NiPdPb2O8 (Imm2)

NiPdPb2O8 was modelled from PdSnO4 (I41md) by replacing 50% of the Pd by Ni in an ordered pattern, then replacing Sn by Pb.

Method
We optimised the atoms and lattice with plane-wave r2SCAN in VASP, keeping the symmetry. For comparison we relaxed it with PBEsol (VASP) and the machine-learned potential PET-MAD-S 1.6.

Computing times, on virtual CPUs of a shared Intel Xeon server
Method | k-points | One run
r2SCAN (VASP) | 7×7×7 | not given
PBEsol (VASP) | 7×7×7 | not given
TPSS (VASP) | 7×7×7 | not given
TM (VASP) | 7×7×7 | not given
HSE06 (VASP) | 6×6×6 | not given
PET-MAD-S 1.6 | n/a | under 1 s on 1 CPU
PBEsol+DMFT (w2dynamics) | 8×8×8 | 19 min on 8 CPUs
One run is the wall time to compute the 12-atom cell from scratch, at fixed geometry with those k-points, plus any analysis of its bands, orbitals and charges, which differs between methods. HSE06 (VASP) takes its exact exchange from every second k-point along each axis. DMFT's k-points and times are for primitive cells, which can have fewer atoms, and one run covers its bands and all the iterations of its loop.

A machine-learned potential finds that this structure, once disturbed, distorts and gains at least 5 meV per atom. The properties listed below are for a state with no moment on Ni. The density of states is a broadened average over interpolated bands, and can be 20% or more from the value at the Fermi level itself. A review of the runs doubts the density of states, as the average over energy may be far from the value at the Fermi level itself, and can even change the other way.

Properties
Formation energy (eV/atom): r2SCAN gives −0.715, PBEsol gives −0.636
Volume per atom (Å³): r2SCAN gives 11.84, PBEsol gives 11.82, PET-MAD-S 1.6 gives 11.84
Density of states within 0.4 eV of E_F (states/eV per atom): r2SCAN gives 0.33, PBEsol gives 0.55

It has no band gap in r2SCAN, and the states at the Fermi level are mainly O p. r2SCAN in the program GPAW has no result, as it didn't converge within the allowed steps. Dynamical mean-field theory (PBEsol+DMFT in w2dynamics; U = 8.9 eV and J = 0.93 eV on Ni d; U = 5.2 eV and J = 0.7 eV on Pd d; a static U of 8 eV on O p) describes the paramagnet at 600 K. Such results depend on U and J, and a gap is typically 0.6 eV off. The paramagnet is an insulator, whose states are 42% Ni and Pd d just below the gap and 47% just above. It has a gap of about 0.4 eV and no large unscreened d moment.

Stability
At 0 K, PET-MAD-S 1.6 finds it unstable, with imaginary vibration at the zone centre (down to 51i cm⁻¹).

Structure
data_NiPdPb2O8
_symmetry_space_group_name_H-M 'Imm2'
_symmetry_Int_Tables_number 44
_cell_length_a 6.618
_cell_length_b 6.655
_cell_length_c 6.452
_cell_angle_alpha 90
_cell_angle_beta 90
_cell_angle_gamma 90
loop_
_atom_site_label
_atom_site_fract_x
_atom_site_fract_y
_atom_site_fract_z
O1 0 0.2966 0.7618
O2 0.1913 0 0.519
O3 0 0.3122 0.232
O4 0.1822 0 0.9671
Ni1 0 0 0.751
Pd1 0 0.5 0.0029
Pb1 0 0 0.244
Pb2 0.5 0 0.0003